Relaxed structures: Mg2BiPO6

In Mg2BiPO6, one O atom in 24 (4-fold site) was replaced by S or Se. All runs used one cell of 40 atoms, in which the atoms and the lattice relaxed.

Mg2BiPO6 (Cmcm), relaxed in r2SCAN+rVV10:
{"group": "Cmcm", "cell": {"a": 7.777, "b": 11.853, "c": 5.272}, "sites": [["Bi", "4c", 0, 0.0982, 0.25], ["Mg", "8g", 0.1951, 0.4044, 0.25], ["O", "8e", 0.171, 0, 0], ["O", "8f", 0, 0.3774, 0.5076], ["O", "8g", 0.163, 0.2312, 0.75], ["P", "4c", 0, 0.3026, 0.75]]}

S substituting for O (4-fold site) in Mg2BiPO6 (Cmcm), 1 in 24, relaxed in HSE06:
{"group": "C2", "cell": {"a": 15.817, "b": 7.91, "c": 10.726, "beta": 129.91}, "sites": [["Bi", "4c", 0.0945, 0.98, 0.4543], ["Bi", "4c", 0.0959, 0.9886, 0.9733], ["Mg", "4c", 0.0929, 0.2975, 0.2233], ["Mg", "4c", 0.0959, 0.6893, 0.2257], ["Mg", "4c", 0.1016, 0.6999, 0.7249], ["Mg", "4c", 0.1169, 0.3107, 0.7669], ["O", "2a", 0, 0.1642, 0], ["O", "2a", 0, 0.8183, 0], ["O", "2b", 0, 0.8182, 0.5], ["O", "4c", 0.0062, 0.8191, 0.7583], ["O", "4c", 0.0071, 0.1544, 0.7636], ["O", "4c", 0.1145, 0.4963, 0.8885], ["O", "4c", 0.1236, 0.4949, 0.3955], ["O", "4c", 0.1276, 0.4953, 0.1386], ["O", "4c", 0.146, 0.5062, 0.658], ["O", "4c", 0.2179, 0.8516, 0.3458], ["O", "4c", 0.2262, 0.8588, 0.8525], ["O", "4c", 0.2298, 0.1685, 0.3646], ["O", "4c", 0.2496, 0.1774, 0.8758], ["P", "4c", 0.1937, 0.5064, 0.0773], ["P", "4c", 0.2049, 0.5038, 0.5845], ["S", "2b", 0, 0.2019, 0.5]]}

S substituting for O (4-fold site) in Mg2BiPO6 (Cmcm), 1 in 24, relaxed in PBEsol:
{"group": "C2", "cell": {"a": 15.76, "b": 7.926, "c": 10.733, "beta": 130.19}, "sites": [["Bi", "4c", 0.0967, 0.9769, 0.4568], ["Bi", "4c", 0.0981, 0.9848, 0.9759], ["Mg", "4c", 0.092, 0.296, 0.223], ["Mg", "4c", 0.095, 0.6872, 0.2257], ["Mg", "4c", 0.1016, 0.6981, 0.7256], ["Mg", "4c", 0.1159, 0.3092, 0.7673], ["O", "2a", 0, 0.1634, 0], ["O", "2a", 0, 0.8128, 0], ["O", "2b", 0, 0.8137, 0.5], ["O", "4c", 0.0065, 0.8164, 0.7584], ["O", "4c", 0.0075, 0.1525, 0.7635], ["O", "4c", 0.1102, 0.4963, 0.8854], ["O", "4c", 0.1211, 0.4927, 0.3937], ["O", "4c", 0.1276, 0.4936, 0.1406], ["O", "4c", 0.1462, 0.5038, 0.6605], ["O", "4c", 0.2129, 0.8595, 0.3416], ["O", "4c", 0.2244, 0.8627, 0.8533], ["O", "4c", 0.2356, 0.1777, 0.3703], ["O", "4c", 0.2465, 0.6829, 0.1207], ["P", "4c", 0.1924, 0.5081, 0.0762], ["P", "4c", 0.2041, 0.5066, 0.5842], ["S", "2b", 0, 0.2001, 0.5]]}

S substituting for O (4-fold site) in Mg2BiPO6 (Cmcm), 1 in 24, relaxed in r2SCAN:
{"group": "C2", "cell": {"a": 15.764, "b": 7.903, "c": 10.742, "beta": 130.13}, "sites": [["Bi", "4c", 0.0964, 0.9797, 0.4563], ["Bi", "4c", 0.0978, 0.9885, 0.9753], ["Mg", "4c", 0.0918, 0.2981, 0.2228], ["Mg", "4c", 0.0947, 0.6886, 0.2253], ["Mg", "4c", 0.1009, 0.6993, 0.725], ["Mg", "4c", 0.1159, 0.3111, 0.7669], ["O", "2a", 0, 0.1659, 0], ["O", "2a", 0, 0.8165, 0], ["O", "2b", 0, 0.816, 0.5], ["O", "4c", 0.0063, 0.8191, 0.7584], ["O", "4c", 0.0075, 0.1548, 0.7638], ["O", "4c", 0.1115, 0.4966, 0.8874], ["O", "4c", 0.1213, 0.4945, 0.395], ["O", "4c", 0.1278, 0.4953, 0.1404], ["O", "4c", 0.1462, 0.5055, 0.6601], ["O", "4c", 0.2181, 0.8507, 0.346], ["O", "4c", 0.2262, 0.8591, 0.8533], ["O", "4c", 0.2305, 0.1694, 0.3649], ["O", "4c", 0.2495, 0.679, 0.1229], ["P", "4c", 0.1929, 0.507, 0.0771], ["P", "4c", 0.2042, 0.5035, 0.5847], ["S", "2b", 0, 0.2021, 0.5]]}

S substituting for O (4-fold site) in Mg2BiPO6 (Cmcm), 1 in 24, relaxed in r2SCAN+rVV10:
{"group": "C2", "cell": {"a": 15.671, "b": 7.879, "c": 10.719, "beta": 130.32}, "sites": [["Bi", "4c", 0.098, 0.9792, 0.458], ["Bi", "4c", 0.0989, 0.9886, 0.9766], ["Mg", "4c", 0.0912, 0.2985, 0.2226], ["Mg", "4c", 0.0938, 0.688, 0.225], ["Mg", "4c", 0.1003, 0.6987, 0.7249], ["Mg", "4c", 0.115, 0.3112, 0.767], ["O", "2a", 0, 0.1664, 0], ["O", "2a", 0, 0.8162, 0], ["O", "2b", 0, 0.8152, 0.5], ["O", "4c", 0.0062, 0.8199, 0.7583], ["O", "4c", 0.0073, 0.1542, 0.7636], ["O", "4c", 0.1087, 0.4967, 0.8863], ["O", "4c", 0.1195, 0.4941, 0.3943], ["O", "4c", 0.1279, 0.4953, 0.1419], ["O", "4c", 0.1457, 0.5048, 0.6611], ["O", "4c", 0.2179, 0.8509, 0.3455], ["O", "4c", 0.2265, 0.8587, 0.8543], ["O", "4c", 0.2317, 0.1708, 0.3656], ["O", "4c", 0.2489, 0.6799, 0.1219], ["P", "4c", 0.1922, 0.5072, 0.0768], ["P", "4c", 0.2034, 0.5036, 0.5847], ["S", "2b", 0, 0.2014, 0.5]]}

Se substituting for O (4-fold site) in Mg2BiPO6 (Cmcm), 1 in 24, relaxed in HSE06:
{"group": "C2", "cell": {"a": 15.756, "b": 7.946, "c": 10.787, "beta": 129.5}, "sites": [["Bi", "4c", 0.0934, 0.9817, 0.4491], ["Bi", "4c", 0.0966, 0.9843, 0.9748], ["Mg", "4c", 0.0886, 0.2964, 0.2203], ["Mg", "4c", 0.095, 0.6875, 0.2282], ["Mg", "4c", 0.1022, 0.7062, 0.7212], ["Mg", "4c", 0.124, 0.3109, 0.7809], ["O", "2a", 0, 0.1615, 0], ["O", "2a", 0, 0.8148, 0], ["O", "2b", 0, 0.8211, 0.5], ["O", "4c", 0.0082, 0.818, 0.7598], ["O", "4c", 0.0112, 0.1506, 0.7681], ["O", "4c", 0.1074, 0.4893, 0.8913], ["O", "4c", 0.1249, 0.497, 0.403], ["O", "4c", 0.1283, 0.4941, 0.1455], ["O", "4c", 0.1535, 0.5114, 0.6697], ["O", "4c", 0.2165, 0.8506, 0.3438], ["O", "4c", 0.2239, 0.1659, 0.3621], ["O", "4c", 0.2277, 0.8609, 0.8542], ["O", "4c", 0.2445, 0.6769, 0.1167], ["P", "4c", 0.1902, 0.5051, 0.0774], ["P", "4c", 0.2084, 0.5046, 0.5894], ["Se", "2b", 0, 0.2195, 0.5]]}

Se substituting for O (4-fold site) in Mg2BiPO6 (Cmcm), 1 in 24, relaxed in PBEsol:
{"group": "C2", "cell": {"a": 15.641, "b": 7.965, "c": 10.804, "beta": 129.83}, "sites": [["Bi", "4c", 0.0948, 0.9847, 0.949], ["Bi", "4c", 0.1, 0.9802, 0.4797], ["Mg", "4c", 0.0839, 0.2976, 0.718], ["Mg", "4c", 0.0918, 0.6839, 0.7286], ["Mg", "4c", 0.1031, 0.71, 0.22], ["Mg", "4c", 0.1253, 0.3108, 0.2854], ["O", "2a", 0, 0.8223, 0], ["O", "2b", 0, 0.1608, 0.5], ["O", "2b", 0, 0.8081, 0.5], ["O", "4c", 0.0098, 0.8176, 0.2604], ["O", "4c", 0.0143, 0.1488, 0.2699], ["O", "4c", 0.0942, 0.4854, 0.3866], ["O", "4c", 0.1223, 0.496, 0.9048], ["O", "4c", 0.1298, 0.4929, 0.6527], ["O", "4c", 0.1567, 0.511, 0.178], ["O", "4c", 0.2127, 0.8528, 0.8393], ["O", "4c", 0.2246, 0.1707, 0.8627], ["O", "4c", 0.2311, 0.8608, 0.3637], ["O", "4c", 0.2389, 0.6783, 0.6081], ["P", "4c", 0.1853, 0.5048, 0.574], ["P", "4c", 0.2094, 0.5059, 0.0925], ["Se", "2a", 0, 0.2242, 0]]}

Se substituting for O (4-fold site) in Mg2BiPO6 (Cmcm), 1 in 24, relaxed in r2SCAN:
{"group": "C2", "cell": {"a": 15.711, "b": 7.938, "c": 10.801, "beta": 129.83}, "sites": [["Bi", "4c", 0.0953, 0.9812, 0.4511], ["Bi", "4c", 0.0986, 0.9849, 0.9773], ["Mg", "4c", 0.0872, 0.2981, 0.2202], ["Mg", "4c", 0.0933, 0.6867, 0.2273], ["Mg", "4c", 0.102, 0.7056, 0.7219], ["Mg", "4c", 0.1234, 0.3112, 0.7815], ["O", "2a", 0, 0.1638, 0], ["O", "2a", 0, 0.8131, 0], ["O", "2b", 0, 0.8188, 0.5], ["O", "4c", 0.0086, 0.8182, 0.7601], ["O", "4c", 0.0117, 0.151, 0.7683], ["O", "4c", 0.1025, 0.4894, 0.8891], ["O", "4c", 0.1229, 0.4967, 0.4028], ["O", "4c", 0.1289, 0.4943, 0.1478], ["O", "4c", 0.1541, 0.5105, 0.6724], ["O", "4c", 0.216, 0.8504, 0.343], ["O", "4c", 0.2246, 0.1675, 0.3619], ["O", "4c", 0.2291, 0.8597, 0.8575], ["O", "4c", 0.2436, 0.6772, 0.1146], ["P", "4c", 0.1887, 0.5051, 0.0764], ["P", "4c", 0.208, 0.5047, 0.5902], ["Se", "2b", 0, 0.2194, 0.5]]}

Se substituting for O (4-fold site) in Mg2BiPO6 (Cmcm), 1 in 24, relaxed in r2SCAN+rVV10:
{"group": "C2", "cell": {"a": 15.603, "b": 7.914, "c": 10.782, "beta": 130.07}, "sites": [["Bi", "4c", 0.0969, 0.9819, 0.4525], ["Bi", "4c", 0.1, 0.985, 0.9791], ["Mg", "4c", 0.0857, 0.2995, 0.2198], ["Mg", "4c", 0.0916, 0.6857, 0.2269], ["Mg", "4c", 0.1017, 0.7065, 0.7215], ["Mg", "4c", 0.123, 0.3116, 0.7828], ["O", "2a", 0, 0.1646, 0], ["O", "2a", 0, 0.8125, 0], ["O", "2b", 0, 0.8191, 0.5], ["O", "4c", 0.009, 0.8194, 0.7602], ["O", "4c", 0.0118, 0.1503, 0.7682], ["O", "4c", 0.0968, 0.4884, 0.8875], ["O", "4c", 0.121, 0.4964, 0.4033], ["O", "4c", 0.1296, 0.4946, 0.151], ["O", "4c", 0.1544, 0.5099, 0.6751], ["O", "4c", 0.2155, 0.8502, 0.3417], ["O", "4c", 0.2252, 0.1689, 0.3615], ["O", "4c", 0.2313, 0.8577, 0.8614], ["O", "4c", 0.2426, 0.6766, 0.112], ["P", "4c", 0.1869, 0.5046, 0.0754], ["P", "4c", 0.2077, 0.5048, 0.5914], ["Se", "2b", 0, 0.2197, 0.5]]}
